Crystal record: Sn2ZrPbO6 (P4/mmm)

This crystal was built from Ba2ZrPbO6 (Fm-3m; itself made from BaZrO3 by substitution) by rearranging the Zr and Pb atoms into a pattern of space group P4/mmm, then replacing Ba by Sn.

How was it computed?
PBE: plane-wave DFT (GPAW), gave the structure
HSE06@PBE: hybrid DFT (GPAW), at the PBE geometry
SevenNet-l3i5: machine-learned potential, relaxed for itself
r2SCAN+rVV10: meta-GGA DFT (VASP), at the PBE geometry

Computing times, on virtual CPUs of a shared server
Method | k-points | One run
PBE (GPAW) | 4×4×6 | 2.5 min on 2 CPUs
r2SCAN+rVV10 (VASP) | 4×4×6 | not given
HSE06@PBE (GPAW) | 2×2×3 | 1.8 min on 2 CPUs
SevenNet-l3i5 | n/a | under 1 s on 1 CPU
One run is the wall time to compute the 10-atom cell from scratch, at fixed geometry with those k-points, plus any analysis of its bands, orbitals and charges, which differs between methods.

A machine-learned potential finds that this structure, once disturbed, distorts and gains at least 166 meV per atom. Spin-orbit coupling is left out of the properties listed below, though the crystal holds Pb.

Where are the atoms?
Tetragonal, P4/mmm (No. 123), with a = 5.933 Å, c = 4.229 Å
O 1a (0, 0, 0), 1c (1/2, 1/2, 0), 4k (0.246, 0.246, 1/2)
Zr 1b (0, 0, 1/2)
Pb 1d (1/2, 1/2, 1/2)
Sn 2f (0, 1/2, 0)

Zr has 6 O at 2.06 to 2.11 Å; Pb has 6 O at 2.11 to 2.13 Å.

What is known of its stability?
At 0 K, SevenNet-l3i5 finds it unstable, with imaginary vibration at the zone centre (down to 223i cm⁻¹).

What does the calculation predict?
Band gap (eV): PBE gives 1.41, HSE06@PBE gives 2.48, r2SCAN+rVV10 gives 1.70
Formation energy (eV/atom): PBE gives −1.497, SevenNet-l3i5 gives −1.466
Volume per atom (Å³): PBE gives 14.89, SevenNet-l3i5 gives 15.21
Bulk modulus (GPa): SevenNet-l3i5 gives 139
Harmonic-mean electron mass (m_e): PBE gives 0.261
Harmonic-mean hole mass (m_e): PBE gives 0.47

In PBE the gap is direct; the valence edge is mainly O p and Sn s.